Relaxed structures from a DFT study of C on F's site in MgF2 (P42/mnm)

They can include metastable forms and reference structures, such as a clean host or a free molecule. Learned potentials proposed many of the starting structures, and made any amorphous part.

A periodic cell (CF127Mg64, charge +4, atomic moments summing to 0.7 μB), relaxed in r2SCAN:
192
Lattice="-9.2388 -9.2388 0 9.2388 -9.2388 0 0 -9.2388 12.1788" pbc="T T T"
F -1.379 -15.189 0.028
F 1.391 -12.485 0.012
F 7.722 -10.68 0.041
F 6.143 -7.862 0.05
F 1.346 -7.776 0.009
F -5.939 -6.088 0.022
F 3.215 -5.98 0.008
F -3.502 -7.662 0.174
F -0.2 -17.025 1.256
Mg -2.464 -15.981 1.503
F -3.743 -14.64 1.504
F -0.852 -13.021 1.52
F 3.656 -12.959 1.509
F -5.593 -12.94 1.53
Mg -6.929 -11.563 1.495
Mg -2.288 -11.55 1.511
Mg 6.765 -11.615 1.502
Mg 2.294 -11.494 1.512
F 5.471 -10.151 1.507
F -3.685 -10.142 1.51
F 0.903 -10.122 1.51
F -8.362 -9.997 1.475
F -5.687 -8.584 1.5
F -0.968 -8.36 1.511
F 3.708 -8.282 1.503
Mg -4.96 -6.883 1.503
Mg -2.14 -6.862 1.508
Mg 2.29 -6.878 1.511
F -3.731 -5.421 1.496
F 0.902 -5.406 1.53
F -1.019 -3.719 1.503
C 0.989 -16.507 1.634
F 0.977 -15.182 1.581
F 1.287 -16.957 2.845
F -3.51 -7.659 2.817
F -3.126 -17.088 2.953
F -1.288 -15.294 2.96
F 3.339 -15.31 3.003
F 1.387 -12.478 3.013
F -3.214 -12.425 3.039
F -1.365 -10.68 3.031
F 7.709 -10.702 2.968
F 3.214 -10.648 3.039
Mg -0.002 -9.222 3.032
Mg 4.59 -9.207 3.023
F 1.348 -7.774 3.014
F 3.229 -5.99 3.012
Mg -0.052 -4.548 3.042
Mg -4.622 -13.834 3.051
Mg 4.54 -13.7 3.124
F 5.938 -12.426 3.07
F -8.101 -12.101 3.054
F -6.044 -10.701 3.05
Mg -4.63 -9.376 3.066
F -1.429 -5.992 3.062
Mg -0.106 -13.698 3.186
Mg 0.103 -19.173 3.267
F -0.764 -17.706 4.372
F 3.65 -17.57 4.496
Mg -2.241 -16.238 4.532
F -3.623 -14.771 4.503
F 0.954 -14.748 4.485
F -5.522 -12.972 4.543
F 0.892 -10.108 4.54
F 5.518 -10.102 4.533
F -1.014 -8.313 4.494
F 3.704 -8.289 4.525
Mg 2.302 -6.878 4.52
F 0.936 -5.408 4.507
F 5.489 -14.706 4.557
F 3.628 -12.943 4.63
F 8.277 -12.893 4.552
Mg -2.317 -11.5 4.59
Mg 2.279 -11.494 4.577
Mg 6.841 -11.531 4.599
F -3.674 -10.072 4.569
Mg -2.34 -6.852 4.594
Mg 2.457 -16.016 4.681
F -0.964 -12.932 4.672
Mg -6.833 -11.584 4.659
F 1.15 -19.325 4.775
F -1.357 -19.832 6.02
F -3.173 -17.084 6.04
F -1.311 -15.33 6.023
F -5.985 -15.242 6.027
Mg -0.019 -9.184 6.045
F 1.359 -7.772 6.017
Mg -0.002 -23.053 6.066
F 1.402 -21.665 6.101
Mg -4.631 -18.441 6.061
Mg 0.038 -18.398 6.147
Mg 4.63 -18.438 6.12
F 1.411 -16.964 6.061
F 5.976 -17.003 6.066
F 7.846 -15.222 6.073
Mg -4.57 -13.861 6.055
Mg 0.009 -13.857 6.144
F -3.24 -12.398 6.078
F 1.37 -12.435 6.072
F 5.995 -12.401 6.107
F -5.92 -10.652 6.119
F -1.393 -10.589 6.082
F 3.221 -10.612 6.068
F 3.282 -15.208 6.181
Mg 4.638 -13.796 6.155
Mg -6.926 -16.136 7.519
F -0.921 -22.16 7.579
Mg 2.325 -20.756 7.627
Mg -2.291 -20.732 7.601
F -3.686 -19.331 7.577
F 0.942 -19.326 7.638
F -5.55 -17.542 7.579
F -0.912 -17.536 7.622
F 3.695 -17.538 7.614
Mg -2.304 -16.152 7.585
Mg 6.935 -16.132 7.613
F -8.313 -14.739 7.572
F -3.649 -14.731 7.561
F 0.918 -14.741 7.635
F 5.574 -14.722 7.635
F -5.526 -12.932 7.554
F -0.939 -12.937 7.615
F 3.696 -12.924 7.643
Mg -2.289 -11.489 7.598
Mg 2.307 -11.518 7.584
F -3.664 -10.071 7.627
F 0.936 -10.078 7.564
F -0.906 -8.278 7.581
Mg 2.308 -16.136 7.672
F -5.95 -15.202 9.003
Mg -4.586 -13.796 9.042
Mg 0.012 -23.083 9.057
F 1.389 -21.683 9.134
F -3.239 -21.642 9.118
F -1.395 -19.833 9.116
F 3.235 -19.85 9.14
Mg -4.633 -18.454 9.08
Mg 4.617 -18.431 9.138
F -7.807 -16.979 9.138
F -3.28 -17.017 9.13
F -1.409 -15.236 9.126
Mg -0.019 -13.826 9.136
Mg 4.643 -13.845 9.14
F -3.233 -12.399 9.093
F 1.365 -12.416 9.101
F 3.25 -10.631 9.112
Mg 0.045 -9.159 9.053
Mg -0.015 -18.434 9.155
F 6.059 -17.058 9.155
F 1.367 -17.028 9.174
F 7.906 -15.278 9.156
F 3.242 -15.241 9.164
F -1.357 -10.574 9.176
F -0.942 -22.152 10.527
Mg -6.765 -16.006 10.503
F 1.045 -10.09 10.544
F 3.627 -22.191 10.568
Mg -2.321 -20.741 10.608
Mg 2.286 -20.734 10.629
F -3.68 -19.316 10.622
Mg -2.352 -16.113 10.609
F -3.762 -14.718 10.645
F 3.698 -12.95 10.647
Mg 2.334 -11.588 10.577
Mg -2.371 -11.532 10.598
F 0.895 -19.355 10.664
F 5.533 -19.339 10.659
F -5.604 -17.571 10.712
F -1.015 -17.566 10.703
F 3.714 -17.523 10.674
Mg 6.96 -16.158 10.65
Mg 2.302 -16.124 10.673
F 0.917 -14.688 10.671
F 5.567 -14.749 10.691
F -0.956 -12.905 10.655
F 0.941 -24.032 10.751
F 8.477 -17.549 10.773
Mg -0.111 -22.93 12.022
Mg -0.037 -9.632 11.977
Mg 4.54 -22.94 12.074
F 5.94 -21.66 12.115
F -6.037 -19.943 12.145
Mg -4.633 -18.624 12.126
F -1.422 -15.242 12.135
F -3.22 -21.658 12.162
F -1.366 -19.922 12.17
F 3.219 -19.89 12.162
Mg -0.003 -18.463 12.167
Mg 4.599 -18.45 12.168
Mg -0.031 -13.811 12.155
Mg 4.587 -13.808 12.152
F 1.266 -12.298 12.168

A periodic cell (CF127Mg64, charge -3), relaxed in r2SCAN:
192
Lattice="-9.2388 -9.2388 0 9.2388 -9.2388 0 0 -9.2388 12.1788" pbc="T T T"
C 0.299 -16.352 0.006
Mg 0.169 -14.132 0.004
Mg -4.416 -13.977 0.005
Mg 4.574 -13.888 0.006
F -3.257 -12.366 0.004
F 1.397 -12.387 0.005
F -5.994 -10.672 0.007
F -1.396 -10.58 0.005
F 3.261 -10.599 0.005
Mg -4.691 -9.189 0.006
Mg 0.022 -9.215 0.005
Mg 4.753 -9.162 0.007
Mg 9.142 -9.165 0.005
F -3.238 -7.823 0.006
F 1.41 -7.803 0.005
F 6.193 -7.799 0.005
F -5.998 -6.066 0.007
F -1.377 -6.05 0.007
F 3.256 -6.015 0.007
Mg 0.011 -4.638 0.007
F 1.409 -3.258 0.007
F -3.224 -3.246 0.006
F -1.351 -1.521 0.008
Mg -1.687 -16.17 1.327
Mg 1.942 -16.157 1.416
F -5.508 -12.976 1.518
F 3.726 -12.924 1.54
Mg -6.903 -11.575 1.514
Mg 6.949 -11.555 1.542
Mg -2.293 -11.539 1.515
Mg 2.312 -11.541 1.526
F -8.31 -10.205 1.544
F 5.546 -10.17 1.539
F -3.703 -10.094 1.531
F 0.94 -10.091 1.526
F -5.637 -8.348 1.524
F -0.906 -8.313 1.534
F 3.739 -8.317 1.515
Mg -2.321 -6.928 1.53
Mg 2.365 -6.912 1.527
F -3.679 -5.513 1.527
F 0.929 -5.539 1.537
F -0.921 -3.771 1.532
F -3.718 -14.813 1.625
F -0.865 -12.86 1.596
F -1.274 -18.013 1.795
F 1.267 -14.335 1.79
Mg -4.584 -13.882 3.039
Mg 4.589 -13.889 3.036
Mg -4.669 -9.192 3.026
Mg 4.672 -9.202 3.04
F 1.408 -7.82 3.044
Mg 0.012 -18.564 3.066
F 1.345 -17.098 3.141
F -1.271 -15.252 3.072
F 3.292 -15.328 3.089
Mg 0.032 -13.73 3.087
F -7.829 -12.481 3.059
F 5.998 -12.481 3.064
F -3.226 -12.419 3.054
F 1.353 -12.244 3.149
F 7.937 -10.847 3.142
F -6 -10.662 3.054
F -1.391 -10.601 3.062
F 3.265 -10.605 3.055
Mg 0.022 -9.228 3.051
F -3.235 -7.815 3.06
F -1.383 -6.038 3.057
F 3.213 -6.015 3.087
Mg 0.004 -4.627 3.054
F -3.278 -17.043 3.163
Mg -2.283 -16.161 4.519
Mg 2.315 -16.153 4.545
F 0.943 -19.407 4.613
F -0.924 -17.614 4.598
F 3.698 -17.583 4.6
F -3.664 -14.727 4.603
F 0.962 -14.7 4.603
F 5.56 -14.74 4.583
F -5.524 -12.964 4.57
F 8.307 -13.012 4.601
F -0.927 -12.923 4.621
F 3.705 -12.946 4.579
Mg -6.907 -11.56 4.561
Mg 6.915 -11.592 4.595
Mg -2.319 -11.522 4.557
Mg 2.358 -11.483 4.597
F 5.545 -10.161 4.589
F -3.7 -10.111 4.554
F 0.953 -10.073 4.604
F 3.681 -8.36 4.594
F -0.911 -8.322 4.566
Mg -2.305 -6.919 4.588
Mg 2.318 -6.937 4.583
F 0.925 -5.528 4.574
F 1.415 -21.673 6.087
F -1.395 -19.884 6.108
Mg -4.592 -18.461 6.095
Mg 0 -18.463 6.088
F -3.212 -17.056 6.097
F 6.026 -17.056 6.096
F 1.388 -17.046 6.088
F -5.998 -15.267 6.092
F -1.364 -15.278 6.081
F 3.241 -15.268 6.098
Mg -9.219 -13.859 6.097
Mg -4.616 -13.86 6.095
Mg 0.022 -13.86 6.094
Mg 4.621 -13.859 6.095
F -3.245 -12.434 6.072
F 1.414 -12.435 6.105
F 5.992 -12.434 6.119
F -5.968 -10.647 6.066
F -1.393 -10.647 6.082
F 3.269 -10.646 6.125
Mg -4.59 -9.225 6.096
Mg -0.002 -9.223 6.102
F 1.383 -7.804 6.101
F -1.366 -6.039 6.11
F -0.93 -22.161 7.57
Mg -2.321 -20.759 7.633
Mg 2.36 -20.723 7.596
F -3.701 -19.348 7.636
F 0.954 -19.315 7.586
F -5.542 -17.579 7.59
F -0.906 -17.561 7.624
F 3.69 -17.597 7.601
Mg -2.301 -16.159 7.603
Mg 2.321 -16.178 7.607
Mg -6.927 -16.15 7.644
F 0.928 -14.768 7.617
F -8.279 -14.697 7.587
F -3.675 -14.741 7.605
F 5.572 -14.726 7.588
F -0.93 -13.014 7.591
F 3.713 -12.963 7.62
F -5.531 -12.947 7.612
Mg -2.322 -11.593 7.595
Mg 2.332 -11.558 7.629
F -3.689 -10.16 7.604
F 0.942 -10.167 7.576
F -0.927 -8.375 7.594
Mg 6.954 -16.159 7.672
F 1.355 -21.485 9.042
F -7.895 -17.097 9.047
F 5.973 -17.041 9.043
F -1.301 -10.849 9.049
Mg 0.032 -22.968 9.103
F -3.228 -21.656 9.135
F -1.392 -19.838 9.127
F 3.269 -19.843 9.136
Mg 0.025 -18.468 9.139
F -3.232 -17.052 9.131
F 1.412 -17.062 9.147
F -5.946 -15.327 9.098
F -1.38 -15.277 9.135
F 3.212 -15.252 9.102
F 7.968 -15.25 9.119
Mg 0.008 -13.867 9.139
F -3.236 -12.482 9.127
F 1.41 -12.479 9.132
F 3.239 -10.658 9.136
Mg 0.013 -9.328 9.123
Mg -4.668 -18.427 9.164
Mg 4.679 -18.441 9.153
Mg -4.645 -13.891 9.153
Mg 4.651 -13.877 9.15
F 1.266 -23.576 10.399
F 7.971 -18.021 10.403
F 3.728 -22.165 10.648
F -0.862 -22.093 10.591
F 5.511 -14.813 10.563
F 0.931 -10.203 10.646
Mg -2.293 -20.776 10.674
Mg 2.314 -20.782 10.663
F 5.549 -19.409 10.655
F -3.704 -19.331 10.659
F 0.941 -19.332 10.664
F -5.636 -17.584 10.667
F -0.905 -17.552 10.655
F 3.743 -17.555 10.676
Mg -2.319 -16.167 10.662
Mg 2.368 -16.151 10.664
F -3.679 -14.754 10.665
F 0.93 -14.778 10.656
F -0.919 -13.01 10.661
F 3.729 -12.972 10.673
Mg -2.287 -11.556 10.651
Mg 2.336 -11.573 10.678
Mg -7.299 -16.159 10.773
Mg 7.541 -16.176 10.855
F -1.836 -23.904 12.177

A periodic cell (CF127Mg64, charge -3), relaxed in r2SCAN:
192
Lattice="-9.2388 -9.2388 0 9.2388 -9.2388 0 0 -9.2388 12.1788" pbc="T T T"
Mg -0.078 -18.398 0.014
Mg 0.203 -14.193 0.028
Mg 4.595 -13.873 0.007
F -3.255 -12.385 0.016
F 1.391 -12.405 0.02
F -6.002 -10.669 0.003
F -1.399 -10.594 0.002
F 3.244 -10.61 0.005
Mg -4.685 -9.195 -0.001
Mg 0.015 -9.225 0.004
F -3.232 -7.828 0.009
F 1.4 -7.808 0.002
F 6.134 -7.813 0.01
F -5.944 -6.059 0.008
F -1.378 -6.05 0.007
F 3.237 -6.014 0.007
Mg 0.003 -4.632 0.006
F 1.402 -3.255 0.011
F -3.218 -3.231 0.002
F -1.353 -1.508 0.023
F -1.811 -14.735 0.078
Mg 1.966 -16.185 1.371
Mg -2.085 -16.15 1.469
F -5.517 -12.972 1.515
F 3.728 -12.92 1.542
Mg -6.917 -11.563 1.512
Mg 6.943 -11.553 1.54
Mg -2.291 -11.541 1.516
Mg 2.303 -11.549 1.528
F 5.541 -10.16 1.535
F -3.706 -10.103 1.529
F 0.933 -10.097 1.53
F -5.628 -8.354 1.52
F -0.909 -8.318 1.534
F 3.73 -8.315 1.512
Mg -2.32 -6.929 1.533
Mg 2.345 -6.917 1.52
F -3.661 -5.5 1.532
F 0.919 -5.538 1.536
F -0.926 -3.765 1.536
F -3.752 -14.832 1.624
F -0.87 -12.859 1.609
F -8.326 -10.196 1.552
F -1.27 -17.923 1.777
F 1.242 -14.384 1.802
Mg -4.613 -13.864 3.046
Mg 4.594 -13.886 3.037
F -6.005 -10.662 3.049
Mg -4.669 -9.194 3.025
Mg 4.661 -9.202 3.03
F 1.405 -7.825 3.042
Mg -0.007 -18.524 3.052
F 1.343 -17.084 3.122
F -3.273 -16.999 3.099
F 3.304 -15.326 3.09
F -1.328 -15.232 3.09
Mg 0.016 -13.745 3.087
F -7.834 -12.478 3.055
F 5.996 -12.468 3.065
F -3.235 -12.429 3.053
F 1.354 -12.266 3.144
F 7.916 -10.807 3.126
F -1.401 -10.602 3.064
F 3.258 -10.605 3.056
Mg 0.014 -9.231 3.054
F -3.235 -7.816 3.061
F -1.382 -6.04 3.062
F 3.202 -6.011 3.076
Mg -0.001 -4.626 3.054
Mg -2.296 -16.153 4.546
Mg 2.312 -16.148 4.532
F 0.926 -19.392 4.596
F -0.946 -17.603 4.596
F 3.692 -17.584 4.594
F -3.689 -14.733 4.596
F 0.946 -14.706 4.602
F 5.565 -14.735 4.584
F -5.539 -12.957 4.572
F 8.307 -13 4.596
F -0.933 -12.923 4.622
F 3.705 -12.944 4.578
Mg 6.919 -11.58 4.589
Mg -6.924 -11.547 4.557
Mg -2.325 -11.524 4.557
Mg 2.349 -11.492 4.593
F -3.707 -10.115 4.552
F 0.946 -10.081 4.602
F 5.556 -10.134 4.571
F -0.912 -8.323 4.569
F 3.698 -8.343 4.577
Mg -2.307 -6.92 4.595
Mg 2.311 -6.935 4.575
F 0.921 -5.525 4.573
F 1.399 -21.666 6.08
F -1.394 -19.885 6.106
Mg -4.595 -18.465 6.088
Mg -0.005 -18.457 6.082
F -3.219 -17.053 6.092
F 6.018 -17.055 6.094
F 1.375 -17.038 6.076
F -6 -15.266 6.079
F -1.375 -15.274 6.088
F 3.238 -15.268 6.093
Mg -9.226 -13.859 6.099
Mg -4.626 -13.854 6.097
Mg 0.018 -13.858 6.094
Mg 4.621 -13.858 6.094
F -3.249 -12.441 6.069
F 1.411 -12.437 6.101
F 5.989 -12.425 6.107
F -5.98 -10.648 6.06
F -1.4 -10.646 6.078
F 3.265 -10.643 6.114
Mg -4.598 -9.223 6.094
Mg -0.006 -9.224 6.107
F 1.389 -7.81 6.087
F -1.369 -6.04 6.117
F -0.938 -22.176 7.576
Mg -2.319 -20.767 7.63
Mg 2.348 -20.722 7.59
F -3.696 -19.352 7.624
F 0.949 -19.308 7.576
F -5.526 -17.577 7.579
F -0.916 -17.564 7.62
F 3.658 -17.613 7.588
Mg -6.918 -16.152 7.624
Mg -2.307 -16.158 7.61
Mg 2.312 -16.178 7.6
F 0.919 -14.77 7.615
F -8.274 -14.699 7.582
F -3.683 -14.742 7.603
F 5.575 -14.718 7.586
F -0.935 -13.013 7.587
F 3.711 -12.96 7.616
F -5.543 -12.949 7.613
Mg -2.325 -11.59 7.592
Mg 2.327 -11.557 7.626
F -3.709 -10.176 7.594
F 0.935 -10.171 7.576
F -0.927 -8.373 7.598
Mg 6.95 -16.162 7.692
F 1.323 -21.473 9.029
F -7.866 -17.113 9.006
F 5.922 -17.057 8.997
F -1.299 -10.844 9.037
Mg 0.033 -22.988 9.113
F -3.236 -21.654 9.13
F -1.389 -19.854 9.128
F 3.251 -19.858 9.136
Mg 0.021 -18.476 9.136
Mg 4.655 -18.453 9.142
F -3.228 -17.06 9.13
F 1.399 -17.061 9.14
F -5.935 -15.336 9.093
F -1.385 -15.276 9.136
F 3.203 -15.252 9.099
F 7.978 -15.277 9.147
Mg 0 -13.863 9.136
Mg 4.647 -13.88 9.149
F -3.234 -12.479 9.126
F 1.408 -12.484 9.124
F 3.236 -10.659 9.13
Mg 0.014 -9.311 9.136
Mg -4.657 -18.443 9.154
Mg -4.641 -13.883 9.154
F 1.317 -23.54 10.388
F 7.932 -18.048 10.41
F 3.735 -22.16 10.649
F -0.879 -22.138 10.608
F 5.528 -19.421 10.646
F -5.598 -17.583 10.649
F 5.495 -14.772 10.587
Mg -2.277 -11.532 10.646
F 0.912 -10.228 10.64
Mg -2.292 -20.801 10.675
Mg 2.292 -20.809 10.661
F -3.7 -19.351 10.657
F 0.933 -19.343 10.665
F -0.908 -17.558 10.654
F 3.713 -17.567 10.668
Mg -2.319 -16.171 10.664
Mg 2.355 -16.153 10.656
Mg -7.214 -16.143 10.72
F 0.922 -14.775 10.656
F -3.669 -14.749 10.659
F -0.92 -13 10.661
F 3.709 -12.961 10.668
Mg 2.322 -11.569 10.671
Mg 7.729 -16.203 10.942
C 0.407 -25.626 12.085
Mg -4.467 -23.189 12.172
Mg 4.717 -18.425 12.166

A periodic cell (CF127Mg64, charge +3), relaxed in r2SCAN:
192
Lattice="-9.2388 -9.2388 0 9.2388 -9.2388 0 0 -9.2388 12.1788" pbc="T T T"
F 3.146 -15.151 0.034
F -6.018 -10.611 0.014
F 1.386 -7.879 0
F -3.296 -7.843 0.008
F 3.21 -6.04 0.008
F 1.369 -3.184 0.009
F -1.433 -1.453 0.021
F 1.535 -12.726 0.186
C 1.881 -17.398 1.289
F -6.043 -8.365 1.417
F -0.903 -17.595 1.524
Mg -2.383 -16.202 1.516
F 0.628 -14.879 1.504
F -3.729 -14.782 1.518
Mg 2.337 -14.189 1.517
F -5.509 -12.955 1.518
F 3.785 -12.951 1.508
F -0.953 -12.909 1.516
Mg -6.895 -11.619 1.513
Mg 6.879 -11.618 1.508
Mg -2.368 -11.524 1.515
Mg 2.33 -11.371 1.512
F 0.836 -10.195 1.513
F 5.474 -10.224 1.514
F -8.253 -10.057 1.527
F -3.809 -10.068 1.514
F -0.942 -8.353 1.515
F 3.677 -8.396 1.516
Mg 2.295 -6.952 1.515
Mg -2.302 -6.949 1.515
F -3.737 -5.563 1.512
F 0.894 -5.544 1.515
F -0.931 -3.738 1.514
F 1.51 -17.144 2.565
F 1.537 -12.734 2.838
F -3.213 -17.15 3.037
F -1.495 -15.288 3.042
F 3.169 -15.132 3.001
Mg -4.631 -13.88 3.043
F -7.868 -12.417 3.02
F -3.241 -12.44 3.046
F 7.773 -10.716 3.015
F -6.025 -10.584 3.007
F -1.471 -10.616 3.038
Mg 4.605 -9.267 3.047
Mg -0.031 -9.245 3.044
F 1.385 -7.876 3.03
F -3.292 -7.842 3.022
F -1.443 -6.033 3.046
F 3.209 -6.037 3.024
Mg -0.009 -4.638 3.037
Mg -0.199 -18.594 3.074
Mg -0.191 -13.88 3.061
Mg 4.775 -13.901 3.123
F 6.04 -12.494 3.058
F 3.195 -10.683 3.072
Mg -4.513 -9.348 3.183
F 0.93 -19.311 4.486
F -0.87 -17.529 4.528
F 3.688 -17.533 4.497
F 0.889 -14.83 4.473
F -5.532 -12.923 4.537
F 0.881 -10.25 4.513
F 3.704 -8.35 4.55
Mg 2.304 -6.941 4.541
F 0.902 -5.539 4.545
Mg -2.363 -16.194 4.578
F -3.727 -14.78 4.551
F 5.519 -14.835 4.627
F 3.735 -12.992 4.559
F 8.324 -12.957 4.552
F -0.881 -12.933 4.574
Mg -2.301 -11.567 4.596
Mg 2.33 -11.596 4.597
Mg 6.921 -11.575 4.595
Mg -6.943 -11.545 4.557
F 5.515 -10.19 4.553
F -0.922 -8.367 4.559
Mg -2.291 -6.961 4.589
Mg 2.435 -16.027 4.656
F -3.699 -10.18 4.669
F 1.445 -17.049 6.033
F 1.384 -21.683 6.063
F -1.376 -19.86 6.056
F 3.19 -19.844 6.058
Mg 0.028 -18.453 6.095
Mg 4.604 -18.477 6.146
F -3.215 -17.117 6.084
F -6.031 -15.252 6.053
F -1.4 -15.279 6.058
Mg -4.626 -13.857 6.063
Mg -0.007 -13.893 6.104
F -3.2 -12.482 6.09
F 1.42 -12.525 6.069
F 6.035 -12.469 6.095
F -1.378 -10.653 6.093
F 3.209 -10.665 6.086
Mg 0.014 -9.266 6.079
Mg 4.607 -9.259 6.071
F -3.233 -7.857 6.091
F 1.401 -7.869 6.052
F -1.4 -6.032 6.088
Mg 0 -4.629 6.073
F 3.247 -15.214 6.168
Mg 4.654 -13.843 6.153
F -0.898 -22.187 7.596
Mg -2.294 -20.782 7.603
Mg 2.305 -20.798 7.589
F -3.718 -19.406 7.584
F 0.925 -19.39 7.598
F -5.55 -17.568 7.581
F -0.887 -17.564 7.605
F 3.696 -17.573 7.628
Mg -6.938 -16.172 7.551
Mg -2.308 -16.183 7.599
Mg 6.937 -16.181 7.613
F -8.334 -14.787 7.599
F -3.699 -14.778 7.57
F 0.904 -14.798 7.608
F 5.54 -14.783 7.642
F -0.896 -12.957 7.61
F -5.519 -12.927 7.576
F 3.715 -12.935 7.636
Mg 2.301 -11.565 7.619
Mg -2.285 -11.547 7.609
F -3.712 -10.17 7.626
F 0.927 -10.149 7.611
F -0.882 -8.325 7.608
Mg 2.301 -16.182 7.657
F -5.992 -15.211 9.046
Mg -0.01 -23.121 9.101
F 1.419 -21.755 9.136
F -3.207 -21.719 9.12
F -1.387 -19.888 9.118
F 3.213 -19.902 9.125
Mg -4.646 -18.476 9.065
Mg 0.011 -18.508 9.131
Mg 4.616 -18.499 9.141
F -3.243 -17.095 9.12
F 6.034 -17.119 9.13
F -1.403 -15.275 9.123
Mg -0.001 -13.877 9.134
Mg 4.612 -13.863 9.148
Mg -4.582 -13.838 9.06
F -3.195 -12.465 9.121
F 1.38 -12.451 9.144
F 3.19 -10.614 9.148
Mg 0.036 -9.211 9.121
F 1.399 -17.113 9.158
F -7.797 -17.039 9.167
F 3.208 -15.26 9.155
F 7.842 -15.274 9.152
F -1.364 -10.618 9.152
F -3.706 -19.409 10.543
F -0.888 -22.165 10.631
Mg -2.311 -20.801 10.614
Mg 2.33 -20.832 10.612
F -0.927 -17.604 10.644
Mg -2.297 -16.201 10.622
Mg 6.886 -16.194 10.636
Mg -6.822 -16.025 10.552
F -3.723 -14.833 10.585
Mg -2.297 -11.561 10.619
Mg 2.295 -11.555 10.648
F 0.881 -24.059 10.728
F 3.73 -22.234 10.655
F 0.878 -19.491 10.696
F 5.526 -19.423 10.658
F 3.708 -17.59 10.659
F -5.574 -17.537 10.715
F 8.394 -17.517 10.697
Mg 2.306 -16.184 10.668
F 0.901 -14.786 10.663
F 5.514 -14.784 10.66
F -0.91 -12.959 10.656
F 3.702 -12.935 10.672
F 0.951 -10.061 10.727
Mg -4.528 -18.583 12.029
Mg -0.193 -23.112 12.142
F 3.197 -19.916 12.134
Mg -4.466 -13.897 12.087
F -3.194 -12.488 12.141
F -1.497 -24.52 12.172
F -3.245 -21.676 12.164
F -1.473 -19.855 12.171
Mg 9.101 -18.559 12.16
Mg -0.034 -18.483 12.162
Mg 4.61 -18.501 12.162
F 6.029 -17.146 12.174
F -1.444 -15.274 12.163
Mg -0.009 -13.881 12.17
Mg 4.608 -13.881 12.169

A periodic cell (CF51Mg26, charge +3), relaxed in r2SCAN:
78
Lattice="9.2388 0 -3.0447 0 4.6194 -9.1341 4.6194 9.2388 0" pbc="T T T"
F 8.852 5.938 -10.855
C 10.231 6.54 -10.722
Mg 6.718 7.098 -10.681
F 8.348 10.078 -10.655
Mg 11.407 11.43 -10.659
F 10.084 12.871 -10.707
F 9.91 7.905 -10.558
F 10.414 6.13 -9.353
F 3.149 7.986 -9.303
Mg 4.658 4.495 -9.182
F 6.018 5.978 -9.199
Mg 4.553 9.446 -9.241
F 7.837 12.42 -9.168
F 12.345 12.386 -9.193
F 7.712 7.866 -9.147
F 10.593 10.502 -9.134
F 6.009 10.689 -9.137
Mg 9.185 4.328 -9.044
Mg 9.08 9.283 -9.014
F 3.769 5.369 -7.65
F 8.335 5.468 -7.719
Mg 3.515 7.173 -7.678
F 5.238 8.156 -7.676
F 5.529 3.625 -7.638
F 0.824 3.737 -7.639
Mg 6.94 6.855 -7.637
F 10.058 8.277 -7.622
F 3.664 10.119 -7.621
F 12.954 10.196 -7.583
Mg 11.488 11.467 -7.588
Mg 6.941 11.595 -7.628
Mg 11.587 7.053 -7.505
F 8.279 10.179 -7.533
F 5.951 6.019 -6.155
F 7.739 7.867 -6.162
F 7.8 3.204 -6.105
F 3.177 3.253 -6.11
Mg 4.67 4.508 -6.086
Mg 9.209 4.59 -6.116
F 10.613 6.004 -6.146
Mg 9.196 9.213 -6.053
F 10.639 10.566 -6.054
F 5.979 10.705 -6.139
F 3.163 7.94 -6.015
F 12.424 7.934 -6
Mg 4.615 9.362 -6.041
F 3.662 5.602 -4.688
F 8.275 5.573 -4.688
Mg 2.343 2.296 -4.604
Mg 6.916 2.279 -4.567
Mg 11.417 6.91 -4.577
Mg 6.876 6.971 -4.613
F 10.067 8.287 -4.552
F 5.487 8.361 -4.595
F 8.322 10.158 -4.553
F 8.431 0.948 -4.477
F 10.048 3.638 -4.538
F 0.93 3.671 -4.54
F 5.512 3.687 -4.546
Mg 9.059 4.69 -3.174
F 1.431 1.416 -3.056
F 3.216 3.306 -3.139
Mg 4.568 4.723 -3.131
F 10.59 5.88 -3.056
F 6.021 6.032 -3.084
F 7.823 7.827 -3.076
F 6.064 1.341 -2.987
F 7.741 3.272 -3.035
F 12.328 7.771 -3.002
Mg 9.19 9.242 -3.042
Mg 4.641 9.286 -3.047
Mg 2.356 2.433 -1.678
F 3.665 5.656 -1.612
Mg 6.956 6.914 -1.571
F 3.661 0.956 -1.454
F 5.4 3.822 -1.549
F 5.586 8.349 -1.545
Mg 4.525 8.97 -0.112
